Relaxed structures: GaAl3N4

In GaAl3N4, every Ga atom was replaced by B, Sc or In. Each began in the structure of GaAl3N4, and the atoms and the lattice relaxed within its symmetry.

GaAl3N4 (Cm), relaxed in SCAN (VASP):
{"group": "Cm", "cell": {"a": 11.426, "b": 3.121, "c": 5.404, "beta": 118.22}, "sites": [["Al", "2a", 0.0013, 0.5, 0.6616], ["Al", "2a", 0.0036, 0, 0.1655], ["Al", "2a", 0.2524, 0.5, 0.5804], ["Ga", "2a", 0.2514, 0, 0.079], ["N", "2a", 0.0575, 0, 0.8845], ["N", "2a", 0.0631, 0.5, 0.3915], ["N", "2a", 0.3129, 0, 0.4809], ["N", "2a", 0.316, 0.5, 0.9705]]}

GaAl3N4 (Cm), relaxed in LDA (CP2K):
{"group": "Cm", "cell": {"a": 11.364, "b": 3.102, "c": 5.368, "beta": 118.18}, "sites": [["Al", "2a", 0.0009, 0.5, 0.3405], ["Al", "2a", 0.0038, 0, 0.8418], ["Al", "2a", 0.2524, 0.5, 0.9243], ["Ga", "2a", 0.2513, 0, 0.4243], ["N", "2a", 0.0575, 0, 0.2306], ["N", "2a", 0.0632, 0.5, 0.7345], ["N", "2a", 0.3128, 0, 0.1448], ["N", "2a", 0.3163, 0.5, 0.662]]}

BAl3N4 (Cm), unstable to distortion according to a learned potential, relaxed in r2SCAN (VASP):
{"group": "Cm", "cell": {"a": 10.834, "b": 2.992, "c": 5.169, "beta": 117.65}, "sites": [["Al", "2a", 0.0037, 0, 0.1681], ["Al", "2a", 0.2485, 0, 0.0673], ["Al", "2a", 0.4877, 0, 0.6465], ["B", "2a", 0.2543, 0.5, 0.5966], ["N", "2a", 0.1877, 0.5, 0.8185], ["N", "2a", 0.2007, 0, 0.3835], ["N", "2a", 0.421, 0.5, 0.756], ["N", "2a", 0.4381, 0, 0.2606]]}

BAl3N4 (Cm), unstable to distortion according to a learned potential, relaxed in SCAN (VASP):
{"group": "Cm", "cell": {"a": 10.821, "b": 2.989, "c": 5.163, "beta": 117.66}, "sites": [["Al", "2a", 0.0038, 0, 0.1685], ["Al", "2a", 0.2483, 0, 0.067], ["Al", "2a", 0.4876, 0, 0.6465], ["B", "2a", 0.2544, 0.5, 0.5967], ["N", "2a", 0.1877, 0.5, 0.8183], ["N", "2a", 0.2008, 0, 0.3835], ["N", "2a", 0.421, 0.5, 0.7563], ["N", "2a", 0.4381, 0, 0.2606]]}

ScAl3N4 (Cm), relaxed in r2SCAN (VASP):
{"group": "Cm", "cell": {"a": 11.569, "b": 3.205, "c": 5.598, "beta": 118.93}, "sites": [["Al", "2a", 0.0018, 0.5, 0.6673], ["Al", "2a", 0.2472, 0, 0.0783], ["Al", "2a", 0.4938, 0.5, 0.1512], ["N", "2a", 0.1786, 0, 0.3175], ["N", "2a", 0.1898, 0.5, 0.8715], ["N", "2a", 0.441, 0, 0.2724], ["N", "2a", 0.4476, 0.5, 0.7725], ["Sc", "2a", 0.2419, 0.5, 0.5665]]}

ScAl3N4 (Cm), relaxed in SCAN (VASP):
{"group": "Cm", "cell": {"a": 11.563, "b": 3.201, "c": 5.591, "beta": 118.91}, "sites": [["Al", "2a", 0.0064, 0, 0.8488], ["Al", "2a", 0.253, 0.5, 0.9217], ["Al", "2a", 0.498, 0, 0.3328], ["N", "2a", 0.0521, 0, 0.2275], ["N", "2a", 0.0593, 0.5, 0.7279], ["N", "2a", 0.3101, 0, 0.1286], ["N", "2a", 0.3218, 0.5, 0.6827], ["Sc", "2a", 0.2576, 0, 0.4329]]}

ScAl3N4 (Cm), relaxed in LDA (CP2K):
{"group": "Cm", "cell": {"a": 11.427, "b": 3.179, "c": 5.555, "beta": 119.03}, "sites": [["Al", "2a", 0.0064, 0, 0.1638], ["Al", "2a", 0.2526, 0.5, 0.5834], ["Al", "2a", 0.499, 0, 0.6644], ["N", "2a", 0.0532, 0, 0.8783], ["N", "2a", 0.0581, 0.5, 0.3895], ["N", "2a", 0.3098, 0, 0.4906], ["N", "2a", 0.3202, 0.5, 0.9598], ["Sc", "2a", 0.259, 0, 0.0841]]}

InAl3N4 (Cm), relaxed in r2SCAN (VASP):
{"group": "Cm", "cell": {"a": 11.772, "b": 3.202, "c": 5.574, "beta": 117.83}, "sites": [["Al", "2a", 0.0063, 0, 0.8453], ["Al", "2a", 0.2538, 0.5, 0.9229], ["Al", "2a", 0.4959, 0, 0.3332], ["In", "2a", 0.2506, 0, 0.4267], ["N", "2a", 0.0467, 0, 0.2216], ["N", "2a", 0.0645, 0.5, 0.7321], ["N", "2a", 0.3131, 0, 0.128], ["N", "2a", 0.3275, 0.5, 0.693]]}

InAl3N4 (Cm), relaxed in SCAN (VASP):
{"group": "Cm", "cell": {"a": 11.759, "b": 3.197, "c": 5.566, "beta": 117.82}, "sites": [["Al", "2a", 0.0064, 0, 0.8454], ["Al", "2a", 0.2536, 0.5, 0.9227], ["Al", "2a", 0.4958, 0, 0.3333], ["In", "2a", 0.2506, 0, 0.4265], ["N", "2a", 0.0468, 0, 0.2219], ["N", "2a", 0.0645, 0.5, 0.7321], ["N", "2a", 0.3131, 0, 0.1279], ["N", "2a", 0.3275, 0.5, 0.693]]}

InAl3N4 (Cm), relaxed in LDA (CP2K):
{"group": "Cm", "cell": {"a": 11.7, "b": 3.178, "c": 5.527, "beta": 117.76}, "sites": [["Al", "2a", 0.0065, 0, 0.845], ["Al", "2a", 0.2538, 0.5, 0.9231], ["Al", "2a", 0.4958, 0, 0.3337], ["In", "2a", 0.2498, 0, 0.4259], ["N", "2a", 0.0464, 0, 0.2214], ["N", "2a", 0.065, 0.5, 0.7326], ["N", "2a", 0.3132, 0, 0.1282], ["N", "2a", 0.3278, 0.5, 0.693]]}

ScAl3N4 (Cm), held on the lattice of GaAl3N4, relaxed in r2SCAN (VASP):
{"group": "Cm", "cell": {"a": 11.442, "b": 3.125, "c": 5.412, "beta": 118.21}, "sites": [["Al", "2a", 0.0065, 0, 0.8468], ["Al", "2a", 0.2526, 0.5, 0.922], ["Al", "2a", 0.4968, 0, 0.3328], ["N", "2a", 0.0513, 0, 0.2273], ["N", "2a", 0.0618, 0.5, 0.7299], ["N", "2a", 0.311, 0, 0.13], ["N", "2a", 0.324, 0.5, 0.6831], ["Sc", "2a", 0.2543, 0, 0.4309]]}

ScAl3N4 (Cm), held on the lattice of GaAl3N4, relaxed in PBEsol (VASP):
{"group": "Cm", "cell": {"a": 11.448, "b": 3.13, "c": 5.417, "beta": 118.24}, "sites": [["Al", "2a", 0.0029, 0.5, 0.6667], ["Al", "2a", 0.2475, 0, 0.0779], ["Al", "2a", 0.4934, 0.5, 0.1533], ["N", "2a", 0.1766, 0, 0.3189], ["N", "2a", 0.1892, 0.5, 0.8689], ["N", "2a", 0.4383, 0, 0.2702], ["N", "2a", 0.4481, 0.5, 0.7721], ["Sc", "2a", 0.2457, 0.5, 0.5692]]}

ScAl3N4 (Cm), held on the lattice of GaAl3N4, relaxed in SCAN (VASP):
{"group": "Cm", "cell": {"a": 11.421, "b": 3.122, "c": 5.403, "beta": 118.14}, "sites": [["Al", "2a", 0.0068, 0, 0.1662], ["Al", "2a", 0.2525, 0.5, 0.5835], ["Al", "2a", 0.4966, 0, 0.6606], ["N", "2a", 0.0512, 0, 0.8745], ["N", "2a", 0.0617, 0.5, 0.3934], ["N", "2a", 0.3107, 0, 0.4922], ["N", "2a", 0.3243, 0.5, 0.9652], ["Sc", "2a", 0.2545, 0, 0.0782]]}

ScAl3N4 (Cm), held on the lattice of GaAl3N4, relaxed in LDA (CP2K):
{"group": "Cm", "cell": {"a": 11.363, "b": 3.103, "c": 5.367, "beta": 118.17}, "sites": [["Al", "2a", 0.0063, 0, 0.1662], ["Al", "2a", 0.2525, 0.5, 0.5828], ["Al", "2a", 0.4971, 0, 0.661], ["N", "2a", 0.0519, 0, 0.8759], ["N", "2a", 0.0618, 0.5, 0.3933], ["N", "2a", 0.3111, 0, 0.4912], ["N", "2a", 0.3235, 0.5, 0.9657], ["Sc", "2a", 0.2542, 0, 0.0778]]}
